Crystal record: ScGaAl2N4 (Cmmm)

The starting structure is that of ScN (Fm-3m), with 1/2 of the Sc replaced by Al and 1/4 of the Sc replaced by Ga in one ordered arrangement.

Structure relaxed by r2SCAN in the program VASP. Also run on that structure: the hybrid HSE06 (VASP).

Computing times, on virtual CPUs of a shared Intel Xeon server
Method | k-points | One run
r2SCAN (VASP) | 6×6×9 | 2.2 min on 1 CPU
rSCAN (VASP) | 6×6×9 | 2.9 min on 1 CPU
TM (VASP) | 6×6×9 | 3 min on 1 CPU
PBE0 (VASP) | 3×3×5 | 5.6 min on 2 CPUs
HSE06 (VASP) | 3×3×5 | 5.4 min on 2 CPUs
HSE06+BSE (VASP) | 7×7×11 | 29 min on 16 CPUs
One run is the wall time to compute the 8-atom cell from scratch, at fixed geometry with those k-points, plus any analysis of its bands, orbitals and charges, which differs between methods. The time of a method with +BSE in its name includes its semilocal bands and screening, but not the run whose gap it borrows.

A mobility here is the drift mobility that phonons alone allow, with no impurities, defects or alloy disorder; a Hall mobility can be 0.6 to 2 times that. It is from the Boltzmann equation at the r2SCAN geometry, with bands fitted to a separate HSE06 run and spin–orbit coupling added. The phonons and couplings are PBEsol's, as the program for them takes no meta-GGA. The phonons are adjusted to match the speeds of sound and zone-centre vibrations of r2SCAN (VASP), and PBEsol's permittivity is lowered by a rule tuned to measured ones. In tests with r2SCAN the mobility was 0.7 to 1.2 times the highest measured one for the purest crystals (Si, Ge, GaAs and InP). Across 33 crystals this ratio was typically 1.3, as it was with PBEsol, and between 0.8 and 5 in four cases out of five. A change of under about 10% can be numerical. For holes, two kinds of valley lie so close in energy that HSE06's usual error could change the mobility greatly.

The crystal is orthorhombic (Cmmm). Its primitive cell in extended XYZ format, in Å:
8
Lattice="2.9786 -4.2121 0 2.9786 4.2121 0 0 0 3.0021" pbc="T T T"
N 2.979 2.152 0
N 4.517 0 1.501
N 1.44 0 1.501
N 2.979 -2.152 0
Al 1.489 -2.106 1.501
Al 1.489 2.106 1.501
Sc 2.979 0 0
Ga 0 0 0

Property | Method and value
Band gap (eV) | r2SCAN gives 2.63, HSE06 gives 3.48
Formation energy (eV/atom) | r2SCAN gives −1.246
Volume per atom (Å³) | r2SCAN gives 9.42
Electron mobility at 300 K (mean over directions), in cm²/(V s) | r2SCAN gives 234

In r2SCAN the gap is indirect; the valence edge is mainly N p; the conduction edge is mainly Sc d. Excitons were added by the Bethe-Salpeter equation (HSE06+BSE, in VASP), on r2SCAN bands moved rigidly to the gap of HSE06. The equation's k-mesh and limited bands can put its refractive index 5% off, or 10% near the absorption edge. HSE06's gap is often 1 to 3 eV too narrow in a wide-gap crystal, and about 1 eV in a thin film, which puts the excitons too low by as much, and an index up to 15% too high. In HSE06+BSE, the mean refractive index at 589 nm is 2.56.

At 0 K, r2SCAN finds no imaginary vibration at the zone centre.